Relaxed structures: SnGeS2

Hydrostatic pressure was applied to SnGeS2. The atoms and the lattice relaxed at each pressure.

SnGeS2 (Pmn21), at 2 GPa, relaxed in rVV10:
{"group": "Pmn2_1", "cell": {"a": 3.874, "b": 10.903, "c": 4.313}, "sites": [["Ge", "2a", 0, 0.378, 0.636], ["S", "2a", 0, 0.1051, 0.9712], ["S", "2a", 0, 0.5979, 0.5029], ["Sn", "2a", 0, 0.8612, 0.89]]}

SnGeS2 (Pmn21), at 4 GPa, relaxed in rVV10:
{"group": "Pmn2_1", "cell": {"a": 3.851, "b": 10.756, "c": 4.218}, "sites": [["Ge", "2a", 0, 0.3766, 0.6286], ["S", "2a", 0, 0.1061, 0.9695], ["S", "2a", 0, 0.5993, 0.5028], ["Sn", "2a", 0, 0.8594, 0.8991]]}

SnGeS2 (Pmn21), at 8 GPa, relaxed in rVV10:
{"group": "Pmn2_1", "cell": {"a": 3.807, "b": 10.543, "c": 4.084}, "sites": [["Ge", "2a", 0, 0.3749, 0.6165], ["S", "2a", 0, 0.1072, 0.968], ["S", "2a", 0, 0.6011, 0.5023], ["Sn", "2a", 0, 0.857, 0.9131]]}
